Relaxed structures: MnPt5

Films of MnPt5 were cut with (010) or (100) faces. Each has the bulk's composition, and bare surfaces. The in-plane lattice was held at the bulk's, and all atoms relaxed.

The (010) surface of MnPt5 (Cmmm), 11.7 Å film, spin-polarized, relaxed in PBEsol:
12
Lattice="3.8944 0 0 0 3.8796 0 0 0 22.7162" pbc="T T F"
Pt 0 0 6.602
Pt 1.947 1.94 6.58
Pt 1.947 0 8.444
Mn 0 1.94 8.41
Pt 0 0 10.313
Pt 1.947 1.94 10.377
Pt 1.947 0 12.339
Pt 0 1.94 12.404
Mn 0 0 14.306
Pt 1.947 1.94 14.273
Pt 1.947 0 16.136
Pt 0 1.94 16.114

The (100) surface of MnPt5 (Cmmm), 7.7 Å film, spin-polarized, relaxed in PBEsol:
24
Lattice="11.6793 0 0 0 3.8944 0 0 0 18.8066" pbc="T T F"
Mn 5.84 0 6.454
Pt 1.888 0 6.579
Pt 9.791 0 6.579
Pt 0 1.947 6.592
Pt 3.845 1.947 6.557
Pt 7.835 1.947 6.557
Mn 0 0 8.421
Pt 3.977 0 8.424
Pt 7.703 0 8.424
Pt 5.84 1.947 8.362
Pt 1.911 1.947 8.48
Pt 9.768 1.947 8.48
Pt 3.929 1.947 10.327
Pt 7.751 1.947 10.327
Pt 1.863 0 10.383
Mn 5.84 0 10.385
Pt 9.816 0 10.383
Pt 0 1.947 10.444
Pt 3.952 0 12.228
Pt 7.728 0 12.228
Pt 1.995 1.947 12.249
Pt 5.84 1.947 12.215
Pt 9.684 1.947 12.249
Mn 0 0 12.353
